Crystal record: Pd2AgCu3 (P4/mmm)

The starting structure is a calculated one from the Alexandria database (agm003416339).

Method
Structure relaxed by r2SCAN in our DFT code. Relaxed separately: PBEsol (our DFT code) and the machine-learned potential PET-OMat-S.

Computing times, on virtual CPUs of a shared AMD EPYC server
Method | k-points | One run
r2SCAN (our DFT code) | 13×13×5 | 43 s on 1 CPU
r2SCAN (VASP) | 13×13×5 | not given
PBEsol (our DFT code) | 13×13×5 | 35 s on 1 CPU
TM (VASP) | 13×13×5 | not given
r2SCAN+rVV10+SOC (our DFT code) | 13×13×5 | 52 s on 2 CPUs
HSE06 (our DFT code) | 12×12×5 | 1.8 min on 8 CPUs
PET-OMat-S | n/a | under 1 s on 1 CPU
One run is the wall time to compute the 6-atom cell from scratch, at fixed geometry with those k-points, plus any analysis of its bands, orbitals and charges, which differs between methods.

The density of states is a broadened average over interpolated bands, and can be 20% or more from the value at the Fermi level itself.

Structure
Tetragonal, P4/mmm (No. 123), with a = 3.020 Å, c = 8.930 Å
Cu 1c (1/2, 1/2, 0), 2h (1/2, 1/2, 0.324)
Pd 2g (0, 0, 0.164)
Ag 1b (0, 0, 1/2)

Properties
Property | r2SCAN | PBEsol | PET-OMat-S
Formation energy (eV/atom) | −0.072 | −0.062 | −0.076
Volume per atom (Å³) | 13.57 | 13.30 | 13.98
Bulk modulus (GPa) | n/a | 167 | 135
Density of states at E_F (states/eV per atom) | 0.23 | 0.25 | n/a
Shear modulus (GPa) | n/a | 47 | 35
Highest phonon at Γ (cm⁻¹) | n/a | 222 | 206

It has no band gap in r2SCAN. It has none in HSE06 either. The force field EAM has no result, as it relaxes the parent to another structure.

Stability
At 0 K, PBEsol finds no imaginary vibration at the zone centre.